Computed properties of Mg2Y4Ge3Sb (Amm2)

Mg2Y4Ge3Sb was built from MgY2Ge2 (P4/mbm) by replacing 25% of the Ge by Sb in an ordered pattern.

The geometry is from PBEsol (VASP, 500 eV cutoff) under symmetry constraints. Single-point runs followed with r2SCAN+rVV10 (VASP). Values from the machine-learned potential PET-MAD-S 1.6 follow a separate relaxation.

Computing times, on virtual CPUs of a shared server
Method | k-points | One run
PBEsol (VASP) | 5×5×8 | 3.7 min on 2 CPUs
r2SCAN+rVV10 (VASP) | 5×5×8 | 9.6 min on 2 CPUs
PET-MAD-S 1.6 | n/a | under 1 s on 1 CPU
One run is the wall time to compute the 10-atom cell from scratch, at fixed geometry with those k-points, plus any analysis of its bands, orbitals and charges, which differs between methods.

The density of states is a broadened average over interpolated bands, and can be 20% or more from the value at the Fermi level itself.

{"space_group": "Amm2 (No. 38)", "abc_angstrom": [4.238, 10.279, 10.36], "angles": [90, 90, 90], "sites": [["Mg", "4d", 0, 0.2553, 0.2521], ["Sb", "2a", 0, 0, 0.1263], ["Ge", "4d", 0, 0.376, 0.0018], ["Ge", "2a", 0, 0, 0.8668], ["Y", "4e", 0.5, 0.3183, 0.4945], ["Y", "2b", 0.5, 0, 0.3343], ["Y", "2b", 0.5, 0, 0.6757]]}

Formation energy (eV/atom): PBEsol gives −0.835, PET-MAD-S 1.6 gives −0.881
Volume per atom (Å³): PBEsol gives 22.56, PET-MAD-S 1.6 gives 23.35
Bulk modulus (GPa): PET-MAD-S 1.6 gives 65
Density of states within 0.4 eV of E_F (states/eV per atom): PBEsol gives 0.34, r2SCAN+rVV10 gives 0.30

It has no band gap in PBEsol, and the states at the Fermi level are mainly Y d. Local-orbital PBE in the program CP2K has no result, as it failed a test of convergence.

At 0 K, PET-MAD-S 1.6 finds no imaginary vibration in a supercell of 20 atoms. Its PBEsol energy of mixing from MgY2Ge2 and MgY2Sb2 in the P4/mbm structure is +28 meV/atom.